Relaxed structures: Ti2SiGe

In Ti2SiGe, one Si atom in 8 was replaced by Zn, Ga or In. All runs used one cell of 32 atoms, in which the atoms and the lattice relaxed.

Zn substituting for Si in Ti2SiGe (Pmmm), 1 in 8, relaxed in PBEsol:
{"group": "Fmmm", "cell": {"a": 8.548, "b": 14.649, "c": 15.145}, "sites": [["Ge", "16k", 0.25, 0.1262, 0.25], ["Ge", "16o", 0.2394, 0.1234, 0], ["Si", "4b", 0, 0, 0.5], ["Si", "8c", 0, 0.25, 0.25], ["Si", "8h", 0, 0.2494, 0], ["Si", "8i", 0, 0, 0.2514], ["Ti", "16j", 0.25, 0.25, 0.124], ["Ti", "16m", 0, 0.1251, 0.3771], ["Ti", "16m", 0, 0.128, 0.1286], ["Ti", "16n", 0.2473, 0, 0.1265], ["Zn", "4a", 0, 0, 0]]}

Ga substituting for Si in Ti2SiGe (Pmmm), 1 in 8, relaxed in PBEsol:
{"group": "Fmmm", "cell": {"a": 8.643, "b": 14.59, "c": 15.115}, "sites": [["Ga", "4a", 0, 0, 0], ["Ge", "16k", 0.25, 0.1253, 0.25], ["Ge", "16o", 0.2467, 0.1249, 0], ["Si", "4b", 0, 0, 0.5], ["Si", "8c", 0, 0.25, 0.25], ["Si", "8h", 0, 0.2496, 0], ["Si", "8i", 0, 0, 0.2507], ["Ti", "16j", 0.25, 0.25, 0.1251], ["Ti", "16m", 0, 0.125, 0.3757], ["Ti", "16m", 0, 0.1273, 0.1277], ["Ti", "16n", 0.2484, 0, 0.1257]]}

In substituting for Si in Ti2SiGe (Pmmm), 1 in 8, relaxed in PBEsol:
{"group": "Fmmm", "cell": {"a": 8.708, "b": 14.646, "c": 15.169}, "sites": [["Ge", "16k", 0.25, 0.1258, 0.25], ["Ge", "16o", 0.2459, 0.1257, 0.5], ["In", "4a", 0, 0, 0], ["Si", "4b", 0, 0, 0.5], ["Si", "8c", 0, 0.25, 0.25], ["Si", "8h", 0, 0.2491, 0], ["Si", "8i", 0, 0, 0.2502], ["Ti", "16j", 0.25, 0.25, 0.1254], ["Ti", "16m", 0, 0.1251, 0.3743], ["Ti", "16m", 0, 0.1305, 0.1308], ["Ti", "16n", 0.2495, 0, 0.3726]]}
